Relaxed structures: CsCrSe2

In CsCrSe2, every Cs atom was replaced by Na, K or Rb. Each began in the structure of CsCrSe2, and the atoms and the lattice relaxed within its symmetry.

CsCrSe2 (R-3m), spin-polarized, relaxed in WC (GPAW):
{"group": "R-3m", "cell": {"a": 3.857, "c": 23.541}, "sites": [["Cr", "3b", 0, 0, 0.5], ["Cs", "3a", 0, 0, 0], ["Se", "6c", 0, 0, 0.2208]]}

CsCrSe2 (R-3m), spin-polarized, relaxed in OFR2 (VASP):
{"group": "R-3m", "cell": {"a": 3.854, "c": 23.71}, "sites": [["Cr", "3b", 0, 0, 0.5], ["Cs", "3a", 0, 0, 0], ["Se", "6c", 0, 0, 0.2211]]}

CsCrSe2 (R-3m), spin-polarized, relaxed in LDA (SIESTA):
{"group": "R-3m", "cell": {"a": 3.818, "c": 23.283}, "sites": [["Cr", "3b", 0, 0, 0.5], ["Cs", "3a", 0, 0, 0], ["Se", "6c", 0, 0, 0.2216]]}

NaCrSe2 (R-3m), spin-polarized, relaxed in PBEsol (VASP):
{"group": "R-3m", "cell": {"a": 3.718, "c": 20.24}, "sites": [["Cr", "3b", 0, 0, 0.5], ["Na", "3a", 0, 0, 0], ["Se", "6c", 0, 0, 0.2328]]}

NaCrSe2 (R-3m), spin-polarized, relaxed in WC (GPAW):
{"group": "R-3m", "cell": {"a": 3.723, "c": 20.285}, "sites": [["Cr", "3b", 0, 0, 0.5], ["Na", "3a", 0, 0, 0], ["Se", "6c", 0, 0, 0.2328]]}

NaCrSe2 (R-3m), spin-polarized, relaxed in OFR2 (VASP):
{"group": "R-3m", "cell": {"a": 3.715, "c": 20.068}, "sites": [["Cr", "3b", 0, 0, 0.5], ["Na", "3a", 0, 0, 0], ["Se", "6c", 0, 0, 0.2342]]}

KCrSe2 (R-3m), spin-polarized, relaxed in PBEsol (VASP):
{"group": "R-3m", "cell": {"a": 3.793, "c": 21.861}, "sites": [["Cr", "3b", 0, 0, 0.5], ["K", "3a", 0, 0, 0], ["Se", "6c", 0, 0, 0.2261]]}

KCrSe2 (R-3m), spin-polarized, relaxed in WC (GPAW):
{"group": "R-3m", "cell": {"a": 3.795, "c": 21.864}, "sites": [["Cr", "3b", 0, 0, 0.5], ["K", "3a", 0, 0, 0], ["Se", "6c", 0, 0, 0.2263]]}

KCrSe2 (R-3m), spin-polarized, relaxed in r2SCAN (GPAW):
{"group": "R-3m", "cell": {"a": 3.833, "c": 22.131}, "sites": [["Cr", "3b", 0, 0, 0.5], ["K", "3a", 0, 0, 0], ["Se", "6c", 0, 0, 0.2271]]}

RbCrSe2 (R-3m), spin-polarized, relaxed in WC (GPAW):
{"group": "R-3m", "cell": {"a": 3.824, "c": 22.663}, "sites": [["Cr", "3b", 0, 0, 0.5], ["Rb", "3a", 0, 0, 0], ["Se", "6c", 0, 0, 0.2236]]}

RbCrSe2 (R-3m), spin-polarized, relaxed in OFR2 (VASP):
{"group": "R-3m", "cell": {"a": 3.822, "c": 22.751}, "sites": [["Cr", "3b", 0, 0, 0.5], ["Rb", "3a", 0, 0, 0], ["Se", "6c", 0, 0, 0.224]]}

RbCrSe2 (R-3m), spin-polarized, relaxed in LDA (SIESTA):
{"group": "R-3m", "cell": {"a": 3.79, "c": 22.339}, "sites": [["Cr", "3b", 0, 0, 0.5], ["Rb", "3a", 0, 0, 0], ["Se", "6c", 0, 0, 0.2245]]}

RbCrSe2 (R-3m), held on the lattice of CsCrSe2, spin-polarized, relaxed in PBEsol (VASP):
{"group": "R-3m", "cell": {"a": 3.855, "c": 23.53}, "sites": [["Cr", "3b", 0, 0, 0.5], ["Rb", "3a", 0, 0, 0], ["Se", "6c", 0, 0, 0.222]]}

RbCrSe2 (R-3m), held on the lattice of CsCrSe2, spin-polarized, relaxed in WC (GPAW):
{"group": "R-3m", "cell": {"a": 3.857, "c": 23.541}, "sites": [["Cr", "3b", 0, 0, 0.5], ["Rb", "3a", 0, 0, 0], ["Se", "6c", 0, 0, 0.2222]]}

RbCrSe2 (R-3m), held on the lattice of CsCrSe2, spin-polarized, relaxed in OFR2 (VASP):
{"group": "R-3m", "cell": {"a": 3.854, "c": 23.711}, "sites": [["Cr", "3b", 0, 0, 0.5], ["Rb", "3a", 0, 0, 0], ["Se", "6c", 0, 0, 0.2226]]}

RbCrSe2 (R-3m), held on the lattice of CsCrSe2, spin-polarized, relaxed in r2SCAN (GPAW):
{"group": "R-3m", "cell": {"a": 3.897, "c": 24.135}, "sites": [["Cr", "3b", 0, 0, 0.5], ["Rb", "3a", 0, 0, 0], ["Se", "6c", 0, 0, 0.2226]]}
